Pb2MnO4 (Fmmm)

The starting structure is that of Sr2CuO4 (I4/mmm), with Cu replaced by Mn and Sr replaced by Pb.

Method
Structure relaxed by PBEsol in the program VASP. Relaxed separately: the machine-learned potential CHGNet 0.3.0.

Computing times, on virtual CPUs of a shared server
Method | k-points | One run
PBEsol (VASP) | 7×6×7 | 4.1 min on 8 CPUs
CHGNet 0.3.0 | n/a | under 1 s on 1 CPU
One run is the wall time to compute the 14-atom cell from scratch, at fixed geometry with those k-points, plus any analysis of its bands, orbitals and charges, which differs between methods.

To within 0.02 Å, the relaxed crystal has the higher symmetry I4/mmm. A machine-learned potential finds that this structure, once disturbed, distorts and gains at least 42 meV per atom. In a test of crystals so near a higher symmetry, about one in twenty had stopped over 1 meV per atom short of its minimum. Spin-orbit coupling is left out of the properties listed below, though the crystal holds Pb. The formation energy's elemental references include antiferromagnetic fcc Mn. Bulk Pb2MnO4 was computed with one antiparallel order, which can lower its symmetry. At its relaxed geometry under PBEsol, the parallel order ends about 110 meV per magnetic atom higher, and no other order was tried.

Structure
The crystal is orthorhombic (Fmmm). Its 14-atom cell in POSCAR format:
Pb2MnO4
1.0
3.7645 -3.7645 0
3.7626 3.7626 0
-1.8822 1.8822 6.4257
O Mn Pb
8 2 4
Direct
0.75 0.25 0
0.1502 0 0.3004
0.8498 0 0.6996
0.75 0.75 0
0.25 0.75 0
0.6502 0.5 0.3004
0.3498 0.5 0.6996
0.25 0.25 0
0 0 0
0.5 0.5 0
0.3528 0 0.7057
0.6472 0 0.2943
0.8528 0.5 0.7057
0.1472 0.5 0.2943

Mn has 6 O at 1.88 to 1.93 Å.

Properties
Property | PBEsol | CHGNet 0.3.0
Band gap (eV) | 0.12 | n/a
Formation energy (eV/atom) | −1.393 | n/a
Volume per atom (Å³) | 13.00 | 14.12

Stability
At 0 K, CHGNet 0.3.0 finds it unstable, with imaginary vibration at the zone centre (down to 184i cm⁻¹).